Relaxed structures: V

Hydrostatic pressure was applied to V. The atoms and the lattice relaxed at each pressure.

V (Im-3m), relaxed in revPBE (GPAW):
{"group": "Im-3m", "cell": {"a": 3.02}, "sites": [["V", "2a", 0, 0, 0]]}

V (Im-3m), at 5 GPa, relaxed in PBE (Quantum ESPRESSO):
{"group": "Im-3m", "cell": {"a": 2.971}, "sites": [["V", "2a", 0, 0, 0]]}

V (Im-3m), at 5 GPa, relaxed in r2SCAN+rVV10 (VASP):
{"group": "Im-3m", "cell": {"a": 2.954}, "sites": [["V", "2a", 0, 0, 0]]}

V (Im-3m), at 10 GPa, relaxed in PBE (Quantum ESPRESSO):
{"group": "Im-3m", "cell": {"a": 2.947}, "sites": [["V", "2a", 0, 0, 0]]}

V (Im-3m), at 10 GPa, relaxed in r2SCAN+rVV10 (VASP):
{"group": "Im-3m", "cell": {"a": 2.933}, "sites": [["V", "2a", 0, 0, 0]]}

V (Im-3m), at 20 GPa, relaxed in PBE (Quantum ESPRESSO):
{"group": "Im-3m", "cell": {"a": 2.906}, "sites": [["V", "2a", 0, 0, 0]]}

V (Im-3m), at 20 GPa, relaxed in revPBE (GPAW):
{"group": "Im-3m", "cell": {"a": 2.925}, "sites": [["V", "2a", 0, 0, 0]]}

V (Im-3m), at 20 GPa, relaxed in r2SCAN+rVV10 (VASP):
{"group": "Im-3m", "cell": {"a": 2.894}, "sites": [["V", "2a", 0, 0, 0]]}
